Computed properties of TlPO4 (I-4)

This crystal was built from GaPO4 (I-4) by replacing Ga by Tl.

How was it computed?
PBEsol: plane-wave DFT (Quantum ESPRESSO), gave the structure
HSE06: hybrid DFT (VASP), relaxed for itself
SevenNet-0: machine-learned potential, relaxed for itself

Computing times, on virtual CPUs of a shared Intel Xeon server
Method | k-points | One run
PBEsol (Quantum ESPRESSO) | 7×7×7 | 2.7 min on 2 CPUs
B1WC (VASP) | 3×3×3 | not given
HSE06 (VASP) | 3×3×3 | not given
SevenNet-0 | n/a | under 1 s on 1 CPU
One run is the wall time to compute the 6-atom cell from scratch, at fixed geometry with those k-points, plus any analysis of its bands, orbitals and charges, which differs between methods. Semilocal runs correct the energies, forces and stresses of B1WC (VASP) and HSE06 (VASP) for a coarse k-mesh, and a single run's time leaves them out.

Spin-orbit coupling is left out of the properties listed below, though the crystal holds Tl. The formation energy's elemental references include orthorhombic P. The HSE06 k-mesh is coarse, which can put its gap about 0.05 eV off.

Where are the atoms?
The crystal is tetragonal (I-4). Its primitive cell in extended XYZ format, in Å:
6
Lattice="-2.6964 2.6964 3.5542 2.6964 -2.6964 3.5542 2.6964 2.6964 -3.5542" pbc="T T T"
O -0.982 1.832 4.493
O 1.832 0.982 2.616
O 3.678 0.864 0.939
O 0.864 1.715 -0.939
P 2.696 0 1.777
Tl 0 0 0

Tl has 4 O at 2.14 Å; P has 4 O at 1.55 Å.

What does the calculation predict?
Property | PBEsol | HSE06 | SevenNet-0
Band gap (eV) | 2.12 | 3.90 | n/a
Formation energy (eV/atom) | −1.611 | −1.674 | −1.595
Volume per atom (Å³) | 17.23 | 18.05 | 18.98
Bulk modulus (GPa) | n/a | n/a | 16
Harmonic-mean electron mass (m_e) | 0.767 | 0.757 | n/a
Shear modulus (GPa) | n/a | n/a | 8

In PBEsol the gap is indirect; the valence edge is mainly O p; the conduction edge is mainly Tl s and O p. Local-orbital WC in the program SIESTA disagrees on the harmonic-mean electron mass, giving 1.182 m_e. r2SCAN in the program VASP has no result, as it relaxes the crystal to another structure.

What is known of its stability?
At 0 K, PBEsol finds almost no stiffness against one strain, though PBEsol in the program VASP finds no imaginary vibration at the zone centre.